Crystal record: GaAlNP (P3m1)

The starting structure is that of AlN (P6_3mc), with 1/2 of the N replaced by P and 1/2 of the Al replaced by Ga in one ordered arrangement.

Method
Our DFT code relaxed the cell in r2SCAN, with our DFT code's soft PAW datasets, plane waves to 500 eV, Gaussian smearing of 0.1 eV. A copy was also relaxed with the machine-learned potential PET-OMAD-S and PBE (GPAW).

Computing times, on virtual CPUs of a shared Intel Xeon (Granite Rapids) server
Method | k-points | One run
r2SCAN (our DFT code) | 13×13×7 | 65 s on 1 CPU
r2SCAN (VASP) | 13×13×7 | not given
PBE (GPAW) | 13×13×7 | not given
r2SCAN+rVV10 (our DFT code) | 13×13×7 | 31 s on 1 CPU
HSE03 (our DFT code) | 8×8×4 | 2.9 min on 1 CPU
PET-OMAD-S | n/a | under 1 s on 1 CPU
One run is the wall time to compute the 4-atom cell from scratch, at fixed geometry with those k-points, plus any analysis of its bands, orbitals and charges, which differs between methods.

The formation energy's elemental references include orthorhombic P.

Structure
The crystal is trigonal (P3m1). Its primitive cell in JSON:
{"lattice_angstrom": [[3.5132, 0.0, 0.0], [-1.7566, 3.0425, 0.0], [0.0, 0.0, 5.7999]], "species": ["N", "Al", "P", "Ga"], "fractional": [[0.6667, 0.3333, 0.3705], [0.6667, 0.3333, 0.046], [0.0, 0.0, 0.8731], [0.0, 0.0, 0.4704]]}

Stability
At 0 K, r2SCAN finds no imaginary vibration at the zone centre.

Properties
Formation energy (eV/atom): r2SCAN gives −0.491, PET-OMAD-S gives −0.417, PBE gives −0.366
Volume per atom (Å³): r2SCAN gives 15.50, PET-OMAD-S gives 15.45, PBE gives 16.07
Bulk modulus (GPa): r2SCAN gives 115, PET-OMAD-S gives 110
Shear modulus (GPa): r2SCAN gives 58, PET-OMAD-S gives 46
Highest TO phonon at Γ (cm⁻¹): r2SCAN gives 675, PET-OMAD-S gives 658

It has no band gap in r2SCAN. Local-orbital revPBE+D3(BJ) in the program CP2K has no result, as it failed a test of convergence.